Relaxed structures: In

The outermost plane of In on both faces of a (111) film of In was replaced by Ti, Nb or Au. The film has 7 atoms in its cell. They relaxed, at the in-plane lattice that an earlier step gave it.

A (111) film of In, about 8 Å thick, relaxed in PBE (Quantum ESPRESSO):
7
Lattice="5.3909 0 0 -2.6955 4.6687 0 0 0 19.6185" pbc="T T F"
In 0 3.112 6.639
In 2.695 1.556 7.842
In 0 0 8.427
In 0 3.112 9.809
In 2.695 1.556 11.192
In 0 0 11.776
In 0 3.112 12.98

A (111) film of In, about 8 Å thick, with Ti for the outermost In, spin-polarized, relaxed in PBE (Quantum ESPRESSO):
7
Lattice="5.3909 0 0 -2.6955 4.6687 0 0 0 19.3383" pbc="T T F"
In 2.695 1.556 6.862
Ti 0 3.112 6.9
In 0 0 7.542
In 0 3.112 9.669
In 2.695 1.556 11.796
Ti 0 3.112 12.438
In 0 0 12.477

A (111) film of In, about 8 Å thick, with Nb for the outermost In, relaxed in PBE (Quantum ESPRESSO):
7
Lattice="5.3909 0 0 -2.6955 4.6687 0 0 0 19.3383" pbc="T T F"
Nb 0 3.112 6.951
In 0 0 7.226
In 2.695 1.556 7.226
In 0 3.112 9.669
In 0 0 12.112
In 2.695 1.556 12.112
Nb 0 3.112 12.387

A (111) film of In, about 8 Å thick, with Au for the outermost In, relaxed in PBE (Quantum ESPRESSO):
7
Lattice="5.3909 0 0 -2.6955 4.6687 0 0 0 19.3383" pbc="T T F"
In 2.695 1.556 6.801
Au 0 3.112 6.98
In 0 0 8.182
In 0 3.112 9.669
In 2.695 1.556 11.156
Au 0 3.112 12.359
In 0 0 12.538
